Relaxed structures from a DFT study of Sb on Si's site in Si3N4 (P63/m)

They can include metastable forms and reference structures, such as a clean host or a free molecule. Learned potentials proposed many of the starting structures, and made any amorphous part.

A periodic cell (N96SbSi71, charge -1), relaxed in r2SCAN:
168
Lattice="0 13.1731 0 11.4083 6.5866 0 -3.8028 6.5866 -11.6244" pbc="T T T"
N -2.192 8.62 -10.896
N 1.025 11.01 -10.899
N 3.786 10.971 -10.898
Si -2.281 11.619 -10.898
Si 5.361 11.647 -10.899
Si 2.414 12.025 -10.899
N -2.314 13.405 -10.9
N 5.066 13.385 -10.899
Sb 7.472 14.149 -10.897
N 1.324 15.124 -10.898
Si -0.245 15.855 -10.896
N -2.764 17.566 -10.897
N 0.001 17.567 -10.897
N 4.784 17.601 -10.899
N 7.608 17.634 -10.897
Si 1.589 18.244 -10.897
Si -1.365 18.611 -10.896
Si 6.271 18.552 -10.899
N 1.424 19.969 -10.897
N 5.204 21.755 -10.9
Si 3.617 22.425 -10.9
Si -2.419 14.321 -9.457
Si 3.999 17.102 -9.457
N -1.381 6.39 -9.434
Si -1.471 8.144 -9.431
N 0.094 8.807 -9.407
Si 0.217 10.531 -9.441
N -1.359 11.21 -9.443
N 6.228 11.234 -9.449
N 2.378 12.97 -9.44
Si 5.041 14.318 -9.383
Si 2.152 14.692 -9.44
N 6.525 15.164 -9.365
N -1.037 15.376 -9.429
N 3.724 15.392 -9.434
N 2.407 17.794 -9.439
N 6.143 19.554 -9.439
Si 1.432 20.91 -9.439
Si 6.014 21.262 -9.445
N 2.831 21.91 -9.449
N 7.601 21.955 -9.442
Si 7.813 23.667 -9.448
Si -1.388 5.435 -7.985
N -2.399 8.561 -8.013
Si 3.6 9.248 -7.989
N 1.02 11.011 -7.98
N 3.787 10.96 -7.995
Si -2.228 11.635 -8.016
Si 5.37 11.64 -7.984
Si 2.42 12.02 -7.983
N 5.079 13.338 -7.951
N -2.408 13.37 -8
N 1.343 15.134 -7.976
Si 7.391 15.815 -8.044
Si -0.231 15.856 -7.978
N 7.589 17.537 -7.985
N -0.009 17.569 -7.977
N 4.81 17.567 -7.996
Si 1.583 18.237 -7.984
Si 6.218 18.59 -8.011
N 1.42 19.962 -7.987
N 5.188 21.744 -7.988
N 8.612 24.18 -7.992
Si 8.977 20.905 -6.55
N -1.417 6.381 -6.532
Si 1.376 7.739 -6.535
Si -1.598 8.107 -6.543
N -0.003 8.781 -6.534
N 2.782 8.753 -6.541
Si 0.199 10.501 -6.541
Si 7.808 10.495 -6.539
N -1.387 11.198 -6.545
N 6.224 11.204 -6.538
N 2.377 12.967 -6.53
Si 5.173 14.321 -6.528
Si 2.199 14.691 -6.53
N -1.035 15.349 -6.528
N 6.595 15.317 -6.549
N 3.792 15.365 -6.532
Si 4.004 17.08 -6.543
N 2.417 17.782 -6.534
N 6.185 19.543 -6.547
Si 6.011 21.267 -6.543
N 7.599 21.952 -6.54
N -0.012 4.383 -5.083
Si 1.581 5.058 -5.078
Si -1.39 5.427 -5.079
N 1.401 6.785 -5.085
N 5.169 8.553 -5.093
Si 3.585 9.257 -5.09
N 1.007 10.996 -5.083
N 3.793 10.975 -5.09
N 8.614 10.995 -5.085
Si 5.385 11.652 -5.084
Si 2.409 12.017 -5.083
N 5.202 13.374 -5.074
N 1.365 15.143 -5.078
N 8.979 15.14 -5.088
Si -0.225 15.838 -5.068
Si 7.389 15.836 -5.1
N 4.811 17.577 -5.09
N 7.595 17.555 -5.084
Si 9.185 18.234 -5.096
Si 6.213 18.596 -5.096
N 9.002 19.957 -5.1
N 2.416 4.612 -3.627
N 6.18 6.377 -3.646
Si 1.372 7.731 -3.628
Si 6.002 8.1 -3.641
N -0.004 8.779 -3.635
N 2.769 8.763 -3.641
N 7.593 8.778 -3.643
Si 0.201 10.496 -3.632
Si 7.808 10.492 -3.63
N 6.221 11.194 -3.635
N 2.384 12.969 -3.633
N 9.99 12.959 -3.628
Si 5.18 14.329 -3.629
Si 2.202 14.696 -3.625
Si 9.815 14.683 -3.635
N -1.015 15.319 -3.619
N 6.588 15.338 -3.637
N 3.798 15.367 -3.635
Si 4.002 17.088 -3.633
N 10.026 17.791 -3.637
Si 8.974 20.905 -3.647
N -0.017 4.365 -2.185
Si 1.575 5.049 -2.157
Si 6.223 5.432 -2.192
N 1.399 6.784 -2.177
N 5.146 8.545 -2.195
Si 3.572 9.268 -2.19
N 1.006 11.007 -2.178
N 3.794 10.982 -2.195
N 8.613 10.982 -2.178
Si 5.386 11.652 -2.184
Si 2.414 12.021 -2.182
Si 10.021 12.006 -2.163
N 5.223 13.376 -2.18
N 1.401 15.146 -2.155
N 8.992 15.158 -2.189
Si 7.404 15.834 -2.189
N 7.59 17.546 -2.177
N 4.822 17.597 -2.193
Si 9.173 18.226 -2.192
N 8.882 19.924 -2.222
Si -0.216 2.643 -2.126
Si 8.844 7.731 -0.791
N 10.327 8.579 -0.804
N 3.896 15.394 -0.762
Si 4.019 3.945 -0.732
N 2.444 4.624 -0.729
N 6.182 6.383 -0.734
Si 1.384 7.735 -0.718
Si 5.955 8.104 -0.731
N -0.004 8.782 -0.732
N 2.766 8.79 -0.74
N 7.526 8.804 -0.741
Si 0.207 10.494 -0.722
Si 7.801 10.515 -0.716
N 6.21 11.207 -0.73
N 2.421 12.977 -0.733
N 9.946 12.968 -0.735
Si 5.235 14.325 -0.729
Si 2.331 14.731 -0.737
Si 9.816 14.676 -0.731
N 6.634 15.324 -0.727
N 10.03 17.821 -0.724

A periodic cell (N96SbSi71, charge -3), relaxed in r2SCAN:
168
Lattice="0 13.1731 0 11.4083 6.5866 0 -3.8028 6.5866 -11.6244" pbc="T T T"
Si 1.662 18.203 -10.953
N -2.229 8.577 -10.88
N 3.767 10.944 -10.897
N 1.018 10.975 -10.895
Si -2.26 11.636 -10.904
Si 5.34 11.626 -10.875
Si 2.402 12.005 -10.897
N -2.287 13.423 -10.899
N 1.298 15.084 -10.885
Si -0.238 15.858 -10.897
N -2.727 17.535 -10.896
N 0.038 17.555 -10.913
N 4.806 17.62 -10.888
N 7.634 17.67 -10.908
Si -1.323 18.604 -10.888
Si 6.28 18.556 -10.901
N 1.445 19.946 -10.913
N 5.192 21.744 -10.902
Si 3.599 22.404 -10.905
N 5.017 13.339 -10.845
Sb 7.508 13.864 -10.81
Si -2.413 14.328 -9.451
Si 4.015 17.093 -9.477
Si 1.409 20.883 -9.451
Si 7.815 23.675 -9.453
Si -1.507 8.099 -9.445
N 0.074 8.784 -9.399
Si 0.209 10.5 -9.439
N 6.191 11.146 -9.435
N -1.35 11.217 -9.441
N 2.355 12.953 -9.436
Si 5.057 14.321 -9.389
Si 2.156 14.68 -9.442
N 6.492 15.213 -9.414
N -1.037 15.385 -9.426
N 3.72 15.383 -9.416
N 2.422 17.786 -9.445
N -1.236 19.537 -9.422
N 6.156 19.563 -9.435
Si 6.015 21.268 -9.445
N 2.816 21.892 -9.449
N 7.606 21.957 -9.44
Si 7.373 15.802 -8.093
Si -1.357 5.427 -7.992
N -2.41 8.551 -8.018
Si 3.592 9.24 -7.996
N 1.015 10.996 -7.976
N 3.776 10.953 -7.993
N 8.616 11.023 -8.002
Si -2.231 11.633 -8.017
Si 5.362 11.633 -7.988
Si 2.41 12.013 -7.982
N -2.404 13.373 -7.991
N 1.347 15.12 -7.974
Si -0.22 15.847 -7.982
N 7.59 17.534 -7.989
N 0.01 17.55 -7.966
N 4.812 17.574 -7.997
Si 1.598 18.229 -8
Si 6.221 18.589 -8.015
N 1.437 19.954 -7.981
N 5.181 21.734 -7.983
N 5.09 13.333 -7.949
Si -1.605 8.111 -6.559
Si 7.807 10.509 -6.552
N 6.594 15.324 -6.561
N -1.402 6.387 -6.547
Si 1.377 7.74 -6.541
N -0.005 8.782 -6.53
N 2.783 8.755 -6.539
Si 0.193 10.502 -6.536
N -1.39 11.207 -6.538
N 6.214 11.2 -6.541
N 2.372 12.967 -6.529
Si 5.182 14.32 -6.535
Si 2.207 14.692 -6.528
N -1.032 15.351 -6.539
N 3.799 15.365 -6.528
Si 4.012 17.08 -6.549
N 2.428 17.784 -6.536
N 6.191 19.546 -6.543
Si 8.982 20.909 -6.535
Si 6.013 21.271 -6.539
N 7.602 21.96 -6.54
N -0.004 4.399 -5.108
Si 1.589 5.068 -5.086
Si -1.382 5.443 -5.094
N 1.412 6.797 -5.085
N 5.175 8.553 -5.084
Si 3.59 9.263 -5.09
N 1.002 11.008 -5.082
N 3.782 10.983 -5.098
N 8.612 11.023 -5.113
Si 5.375 11.655 -5.087
Si 2.403 12.028 -5.076
N 5.196 13.379 -5.077
N 1.37 15.152 -5.084
N 8.976 15.158 -5.103
Si 7.382 15.843 -5.114
Si -0.216 15.854 -5.089
N 4.819 17.574 -5.09
N 7.596 17.563 -5.083
Si 9.186 18.248 -5.083
Si 6.217 18.603 -5.089
N 9.006 19.973 -5.073
N -1.004 2.19 -3.663
Si 7.802 10.534 -3.651
N 6.197 11.177 -3.658
N 10.013 13.007 -3.669
Si 9.817 14.716 -3.652
N 2.431 4.629 -3.637
N 6.193 6.383 -3.637
Si 1.378 7.751 -3.632
Si 6.02 8.114 -3.622
N 0.002 8.798 -3.638
N 2.772 8.782 -3.644
N 7.609 8.803 -3.621
Si 0.204 10.512 -3.625
N 2.367 12.979 -3.623
Si 5.167 14.321 -3.623
Si 2.153 14.711 -3.595
N 6.576 15.346 -3.646
N 3.772 15.359 -3.623
Si 4.002 17.076 -3.637
N 10.024 17.786 -3.629
Si 9.008 20.94 -3.604
N 8.564 11.149 -2.266
N -0.002 4.463 -2.248
Si 1.59 5.082 -2.17
Si 6.216 5.426 -2.184
N 1.43 6.816 -2.181
N 5.14 8.527 -2.188
Si 3.585 9.278 -2.188
N 1.011 11.013 -2.172
N 3.812 10.986 -2.198
Si 2.431 12.021 -2.172
Si 10.013 12.07 -2.199
N 5.229 13.36 -2.185
N 8.988 15.166 -2.198
Si 7.396 15.844 -2.194
N 4.828 17.57 -2.2
N 7.6 17.559 -2.178
Si 9.191 18.242 -2.169
N 9.009 19.945 -2.183
Si -0.324 2.773 -2.125
Si 5.444 11.62 -2.15
N 1.306 15.172 -2.137
N 9.818 9.219 -1.024
Si 8.132 10.294 -0.777
N 3.853 15.372 -0.773
Si 4.014 3.918 -0.735
N 2.457 4.642 -0.742
N 6.13 6.349 -0.728
Si 1.394 7.752 -0.717
Si 9.007 7.769 -0.726
Si 5.952 8.079 -0.714
N 7.509 8.687 -0.687
N -0.002 8.787 -0.733
N 2.77 8.803 -0.744
Si 0.215 10.498 -0.713
N 6.295 11.132 -0.748
N 2.422 12.972 -0.728
N 9.966 12.989 -0.74
Si 5.208 14.31 -0.736
Si 2.25 14.733 -0.725
Si 9.816 14.686 -0.734
N 6.612 15.324 -0.739
N 10.022 17.787 -0.7

A periodic cell (N96SbSi71, charge -2, atomic moments summing to 0.5 μB), relaxed in r2SCAN:
168
Lattice="0 13.1731 0 11.4083 6.5866 0 -3.8028 6.5866 -11.6244" pbc="T T T"
N -2.183 8.606 -10.896
N 1.024 10.995 -10.899
N 3.781 10.967 -10.9
Si -2.268 11.629 -10.897
Si 5.355 11.65 -10.901
Si 2.41 12.018 -10.9
N -2.296 13.417 -10.9
N 5.075 13.384 -10.901
Sb 7.546 13.978 -10.884
N 1.325 15.107 -10.898
Si -0.234 15.848 -10.895
N -2.746 17.567 -10.898
N 0.023 17.551 -10.9
N 4.779 17.618 -10.902
N 7.621 17.664 -10.894
Si 1.605 18.241 -10.9
Si -1.33 18.605 -10.896
Si 6.272 18.557 -10.901
N 1.439 19.967 -10.899
N 5.2 21.75 -10.902
Si 3.613 22.421 -10.903
N 6.215 11.204 -9.454
Si -2.413 14.328 -9.455
Si 4.013 17.09 -9.459
Si 7.817 23.678 -9.451
N -1.302 6.374 -9.432
Si -1.495 8.126 -9.435
N 0.085 8.797 -9.397
Si 0.216 10.516 -9.44
N -1.35 11.219 -9.439
N 2.369 12.961 -9.441
Si 5.079 14.348 -9.4
Si 2.158 14.684 -9.441
N 6.476 15.275 -9.389
N -1.03 15.378 -9.427
N 3.72 15.385 -9.439
N 2.417 17.791 -9.44
N 6.145 19.561 -9.438
Si 1.423 20.906 -9.438
Si 6.019 21.268 -9.448
N 2.828 21.91 -9.448
N 7.608 21.962 -9.442
Si 7.373 15.821 -8.075
Si -1.37 5.431 -7.987
N -2.406 8.565 -8.013
Si 3.601 9.249 -7.99
N 1.025 11.003 -7.978
N 3.791 10.961 -7.994
Si -2.225 11.639 -8.014
Si 5.375 11.646 -7.993
Si 2.422 12.018 -7.984
N 5.099 13.344 -7.967
N -2.406 13.376 -7.999
N 1.348 15.125 -7.975
Si -0.222 15.852 -7.975
N 7.595 17.547 -7.978
N 0.003 17.561 -7.968
N 4.807 17.583 -7.993
Si 1.594 18.232 -7.986
Si 6.222 18.593 -8.012
N 1.434 19.957 -7.983
N 5.189 21.742 -7.988
N 8.619 24.185 -7.995
Si -1.6 8.11 -6.553
N 6.599 15.327 -6.552
N -1.406 6.382 -6.535
Si 1.379 7.737 -6.536
N 0 8.78 -6.53
N 2.785 8.754 -6.54
Si 0.201 10.499 -6.54
Si 7.814 10.502 -6.542
N -1.381 11.203 -6.543
N 6.227 11.205 -6.544
N 2.381 12.966 -6.53
Si 5.186 14.325 -6.543
Si 2.206 14.691 -6.529
N -1.031 15.349 -6.528
N 3.798 15.366 -6.536
Si 4.01 17.081 -6.545
N 2.423 17.78 -6.53
N 6.191 19.548 -6.545
Si 8.982 20.907 -6.547
Si 6.016 21.271 -6.544
N 7.604 21.957 -6.541
N -0.006 4.385 -5.083
Si 1.586 5.058 -5.077
Si -1.382 5.43 -5.083
N 1.407 6.786 -5.084
N 5.174 8.554 -5.093
Si 3.589 9.258 -5.089
N 1.013 10.997 -5.084
N 3.798 10.975 -5.094
N 8.618 11.001 -5.088
Si 5.39 11.655 -5.09
Si 2.415 12.018 -5.082
N 5.207 13.377 -5.083
N 1.37 15.143 -5.079
N 8.984 15.143 -5.092
Si -0.22 15.838 -5.066
Si 7.393 15.837 -5.107
N 4.816 17.578 -5.09
N 7.601 17.557 -5.085
Si 9.191 18.239 -5.094
Si 6.219 18.597 -5.096
N 9.004 19.962 -5.094
N -1.01 2.155 -3.622
N 2.424 4.616 -3.628
N 6.184 6.377 -3.646
Si 1.374 7.733 -3.627
Si 6.009 8.1 -3.64
N 0 8.784 -3.634
N 2.772 8.762 -3.642
N 7.598 8.78 -3.642
Si 0.206 10.501 -3.63
Si 7.813 10.495 -3.633
N 6.223 11.191 -3.643
N 2.392 12.969 -3.633
N 9.996 12.964 -3.633
Si 5.185 14.329 -3.636
Si 2.199 14.699 -3.618
Si 9.818 14.687 -3.639
N 6.591 15.341 -3.643
N 3.801 15.365 -3.641
Si 4.007 17.084 -3.635
N 10.031 17.793 -3.635
Si 8.987 20.912 -3.636
N -0.01 4.377 -2.194
Si 1.578 5.051 -2.159
Si 6.223 5.429 -2.192
N 1.408 6.79 -2.176
N 5.15 8.538 -2.196
Si 3.581 9.265 -2.192
N 1.013 11.01 -2.177
N 3.805 10.974 -2.205
N 8.609 11.003 -2.187
Si 5.396 11.649 -2.186
Si 2.43 12.018 -2.182
Si 10.027 12.01 -2.165
N 5.235 13.373 -2.189
N 1.391 15.149 -2.158
N 8.993 15.156 -2.192
Si 7.405 15.836 -2.193
N 7.594 17.548 -2.181
N 4.826 17.589 -2.195
Si 9.177 18.233 -2.187
N 8.902 19.931 -2.212
Si -0.238 2.651 -2.097
Si 8.887 7.764 -0.779
N 10.27 8.703 -0.788
N 3.886 15.384 -0.774
Si 4.018 3.93 -0.733
N 2.452 4.633 -0.732
N 6.172 6.374 -0.735
Si 1.388 7.742 -0.719
Si 5.962 8.096 -0.73
N 0.002 8.79 -0.732
N 2.773 8.792 -0.742
N 7.522 8.797 -0.74
Si 0.21 10.505 -0.72
Si 7.817 10.502 -0.721
N 6.22 11.202 -0.736
N 2.489 12.961 -0.737
N 9.949 12.975 -0.739
Si 5.226 14.321 -0.735
Si 2.304 14.715 -0.736
Si 9.821 14.682 -0.732
N 6.631 15.324 -0.732
N 10.018 17.794 -0.723

A periodic cell (N96SbSi71, atomic moments summing to 0.7 μB), relaxed in r2SCAN:
168
Lattice="0 13.1731 0 11.4083 6.5866 0 -3.8028 6.5866 -11.6244" pbc="T T T"
N -2.361 8.548 -10.898
N 1.018 10.996 -10.901
N 3.8 10.983 -10.894
Si -2.163 11.731 -10.901
Si 5.391 11.666 -10.897
Si 2.416 12.018 -10.902
N -2.338 13.445 -10.908
N 5.198 13.397 -10.902
N 1.353 15.144 -10.906
Sb 7.159 15.84 -10.896
Si -0.221 15.866 -10.915
N -2.796 17.613 -10.897
N -0.007 17.579 -10.902
N 4.834 17.602 -10.895
N 7.63 17.782 -10.897
Si 1.585 18.248 -10.893
Si -1.387 18.625 -10.898
Si 6.195 18.706 -10.892
N 1.401 19.968 -10.886
N 5.188 21.753 -10.887
Si 3.595 22.439 -10.881
N -1.367 11.218 -9.452
N 2.388 12.969 -9.451
Si -2.415 14.359 -9.451
Si 2.193 14.693 -9.46
N -1.019 15.378 -9.459
N 3.783 15.37 -9.453
N -1.41 6.388 -9.433
Si -1.578 8.113 -9.42
N 2.792 8.749 -9.437
N 0.012 8.786 -9.429
Si 0.212 10.501 -9.446
N 6.221 11.222 -9.434
Si 5.107 14.265 -9.37
Si 4.005 17.085 -9.44
N 2.425 17.794 -9.446
N 6.16 19.593 -9.417
Si 1.385 20.915 -9.435
Si 6.015 21.315 -9.426
N 7.608 21.98 -9.44
Si 7.81 23.698 -9.44
N 6.552 15.115 -9.089
Si -1.38 5.437 -7.983
Si 3.587 9.244 -7.982
N 1.014 10.998 -7.993
N 3.781 10.95 -7.992
N 8.621 11.01 -7.985
Si -2.222 11.647 -8.005
Si 5.367 11.62 -7.968
Si 2.42 12.014 -7.995
N -2.409 13.376 -8.02
N 1.373 15.146 -8.007
Si -0.206 15.859 -8.018
N 7.592 17.537 -7.988
N 0.003 17.572 -7.993
N 4.816 17.583 -7.992
Si 1.594 18.244 -7.989
Si 6.219 18.602 -7.987
N 1.414 19.966 -7.984
N 5.182 21.748 -7.974
N -2.389 8.581 -7.949
N 5.086 13.315 -7.922
Si 7.413 15.809 -7.838
N -1.379 11.197 -6.554
Si 2.219 14.685 -6.562
N -1.02 15.342 -6.59
Si 8.986 20.908 -6.566
N -1.402 6.38 -6.525
Si 1.388 7.735 -6.527
Si -1.568 8.105 -6.508
N 2.79 8.744 -6.532
N 0.018 8.781 -6.518
Si 0.21 10.498 -6.54
Si 7.815 10.497 -6.535
N 6.226 11.191 -6.524
N 2.377 12.961 -6.545
Si 5.175 14.306 -6.501
N 3.808 15.364 -6.543
Si 4.011 17.079 -6.538
N 2.429 17.788 -6.539
N 6.195 19.55 -6.536
Si 6.017 21.277 -6.53
N 7.609 21.953 -6.543
N 6.59 15.312 -6.416
Si -0.2 15.836 -5.159
N 0.001 4.381 -5.098
Si 1.593 5.06 -5.086
Si -1.381 5.424 -5.079
N 1.41 6.783 -5.079
N 5.179 8.554 -5.082
Si 3.595 9.255 -5.088
N 1.013 10.999 -5.087
N 3.797 10.97 -5.089
N 8.622 10.997 -5.082
Si 5.389 11.643 -5.071
Si 2.417 12.015 -5.093
N 1.39 15.147 -5.117
N 8.999 15.145 -5.058
N 4.818 17.583 -5.089
N 7.603 17.552 -5.069
Si 9.195 18.23 -5.1
Si 6.221 18.598 -5.084
N 9.002 19.949 -5.127
N 5.195 13.361 -5.05
Si 7.408 15.833 -5.009
N -1.019 15.314 -3.753
Si 2.232 14.692 -3.665
Si 8.973 20.895 -3.676
N 2.423 4.615 -3.629
N 6.181 6.374 -3.636
Si 1.386 7.737 -3.631
Si 6.012 8.098 -3.633
N 0.01 8.779 -3.62
N 2.785 8.76 -3.638
N 7.603 8.777 -3.643
Si 0.209 10.498 -3.635
Si 7.814 10.492 -3.632
N 6.23 11.196 -3.62
N 2.396 12.968 -3.646
N 10.004 12.962 -3.626
Si 5.186 14.319 -3.611
Si 9.829 14.69 -3.613
N 6.592 15.326 -3.581
N 3.818 15.369 -3.647
Si 4.012 17.086 -3.635
N 10.03 17.781 -3.645
Si -0.195 2.639 -2.331
N 8.895 19.905 -2.252
N -0.013 4.365 -2.183
Si 1.582 5.062 -2.176
Si 6.223 5.428 -2.183
N 1.4 6.791 -2.175
N 5.17 8.557 -2.187
Si 3.594 9.273 -2.195
N 1.015 11.01 -2.185
N 3.804 10.986 -2.189
N 8.617 10.996 -2.176
Si 5.395 11.656 -2.172
Si 2.421 12.025 -2.189
Si 10.02 12.015 -2.175
N 5.212 13.376 -2.159
N 1.41 15.165 -2.223
N 8.99 15.164 -2.172
N 7.587 17.54 -2.167
N 4.818 17.585 -2.183
Si 9.174 18.209 -2.2
Si 7.394 15.832 -2.147
N 10.343 8.549 -1.078
Si 8.907 7.684 -0.805
Si 2.223 14.7 -0.752
Si 4.014 3.915 -0.731
N 2.435 4.634 -0.727
N 6.19 6.383 -0.729
Si 1.389 7.772 -0.741
Si 5.991 8.107 -0.731
N 0.005 8.806 -0.726
N 2.783 8.792 -0.748
N 7.579 8.784 -0.726
Si 0.205 10.525 -0.729
Si 7.807 10.498 -0.727
N 6.227 11.206 -0.716
N 2.393 12.975 -0.739
N 9.965 13.004 -0.744
Si 5.186 14.329 -0.712
Si 9.821 14.727 -0.723
N 6.595 15.336 -0.699
N 3.813 15.374 -0.739
N 10.025 17.81 -0.734

A periodic cell (N96SbSi71, charge -5), relaxed in r2SCAN:
168
Lattice="0 13.1731 0 11.4083 6.5866 0 -3.8028 6.5866 -11.6244" pbc="T T T"
N -2.343 8.527 -10.91
N 3.733 10.851 -10.902
N 1.027 10.958 -10.899
Si 5.291 11.566 -10.907
Si -2.247 11.653 -10.899
Si 2.445 12.004 -10.9
N 4.77 13.188 -10.902
N -2.268 13.436 -10.902
Sb 7.367 13.746 -10.917
N 1.291 15.074 -10.903
Si -0.224 15.875 -10.909
N -2.694 17.469 -10.908
N 0.051 17.568 -10.91
N 4.828 17.635 -10.909
N 7.653 17.686 -10.899
Si 1.725 18.162 -10.911
Si -1.336 18.607 -10.911
Si 6.287 18.557 -10.904
N 1.439 19.926 -10.906
N 5.179 21.712 -10.902
Si 3.569 22.337 -10.9
Si -1.594 8.119 -9.468
N 6.181 11.109 -9.461
Si -2.399 14.347 -9.458
Si 5.267 14.337 -9.513
Si 2.179 14.666 -9.472
N 3.737 15.268 -9.491
Si 1.368 20.867 -9.453
Si 7.814 23.667 -9.471
N -1.31 6.378 -9.439
N 0.017 8.776 -9.418
Si 0.211 10.495 -9.446
N -1.342 11.236 -9.432
N 2.291 12.927 -9.437
N -1.027 15.397 -9.44
Si 4.342 16.883 -9.412
N 2.504 17.716 -9.435
N 6.188 19.58 -9.435
Si 6.015 21.271 -9.444
N 2.79 21.865 -9.431
N 7.607 21.953 -9.442
N 6 15.824 -9.066
Si -1.35 5.431 -8.012
N -2.505 8.581 -8.037
Si 3.584 9.252 -8
N 1.021 10.966 -7.971
N 3.78 10.97 -8.002
Si -2.209 11.682 -8.004
Si 5.378 11.654 -8.018
Si 2.399 12.015 -7.996
N -2.364 13.414 -7.991
N 5.221 13.353 -7.997
N 1.359 15.123 -7.996
Si -0.2 15.859 -8.006
Si 7.28 15.964 -8.022
N 0.022 17.562 -7.984
Si 1.65 18.204 -8.042
Si 6.213 18.667 -7.976
N 1.415 19.943 -7.984
N 5.176 21.742 -7.979
N 8.618 24.199 -8.019
N 7.611 17.654 -7.902
N 4.753 17.774 -7.914
N -1.425 6.403 -6.569
Si 1.361 7.735 -6.553
Si -1.652 8.129 -6.586
Si 7.807 10.531 -6.568
N 6.208 11.192 -6.554
Si 5.22 14.363 -6.599
Si 2.235 14.717 -6.563
N -1.021 15.377 -6.559
N 3.823 15.402 -6.559
N -0.031 8.779 -6.546
N 2.773 8.758 -6.539
Si 0.192 10.495 -6.537
N -1.372 11.233 -6.531
N 2.381 12.981 -6.545
N 6.617 15.369 -6.481
Si 4.007 17.133 -6.538
N 2.402 17.78 -6.518
N 6.217 19.603 -6.499
Si 8.992 20.941 -6.538
Si 6.019 21.311 -6.528
N 7.61 21.987 -6.544
N -0.013 4.416 -5.119
Si 1.577 5.079 -5.088
Si -1.389 5.461 -5.112
N 1.405 6.81 -5.084
N 5.178 8.582 -5.075
Si 3.589 9.277 -5.095
N 1.007 11.008 -5.086
N 3.781 10.995 -5.114
N 8.602 11.049 -5.125
Si 5.374 11.678 -5.109
Si 2.406 12.039 -5.096
N 5.2 13.402 -5.115
N 1.385 15.162 -5.11
N 8.986 15.18 -5.095
Si -0.202 15.868 -5.118
Si 7.395 15.867 -5.065
N 4.813 17.607 -5.067
Si 9.19 18.274 -5.082
Si 6.22 18.626 -5.073
N 9.021 19.998 -5.081
N 7.602 17.588 -5.045
Si 7.803 10.555 -3.656
N 6.197 11.197 -3.678
N 10.025 13.022 -3.685
Si 9.826 14.727 -3.654
N -0.987 15.371 -3.705
N 2.425 4.638 -3.636
N 6.19 6.399 -3.623
Si 1.384 7.76 -3.631
Si 6.033 8.131 -3.616
N 0.012 8.81 -3.636
N 2.78 8.783 -3.65
N 7.621 8.82 -3.635
Si 0.205 10.525 -3.624
N 2.366 12.98 -3.641
Si 5.166 14.323 -3.644
Si 2.153 14.713 -3.614
N 6.576 15.348 -3.623
N 3.77 15.365 -3.635
Si 3.998 17.083 -3.632
N 10.025 17.789 -3.639
Si 9.022 20.954 -3.592
N 0.004 4.483 -2.272
N 8.554 11.188 -2.279
Si -0.324 2.793 -2.168
Si 1.593 5.092 -2.168
Si 6.206 5.427 -2.178
N 1.441 6.825 -2.183
N 5.155 8.536 -2.188
Si 3.6 9.276 -2.193
N 1.014 11.026 -2.177
N 3.82 10.978 -2.224
Si 5.45 11.619 -2.151
Si 2.451 12.021 -2.187
Si 10.013 12.083 -2.21
N 5.213 13.357 -2.207
N 1.296 15.164 -2.16
N 8.987 15.16 -2.2
Si 7.39 15.835 -2.172
N 4.825 17.555 -2.196
N 7.588 17.554 -2.174
Si 9.184 18.243 -2.172
N 9.029 19.943 -2.195
N 9.798 9.237 -1.127
N 2.775 8.814 -0.757
Si 8.171 10.28 -0.783
N 6.3 11.13 -0.759
N 2.493 12.965 -0.759
N 3.82 15.361 -0.765
Si 4.014 3.907 -0.727
N 2.46 4.647 -0.741
N 6.091 6.341 -0.738
Si 9.072 7.745 -0.673
Si 1.406 7.762 -0.72
Si 5.979 8.08 -0.711
N 7.54 8.676 -0.698
N 0.004 8.781 -0.74
Si 0.211 10.496 -0.72
N 9.993 12.994 -0.75
Si 5.171 14.28 -0.737
Si 2.208 14.706 -0.727
Si 9.82 14.685 -0.735
N 6.593 15.276 -0.743
N 9.988 17.697 -0.73
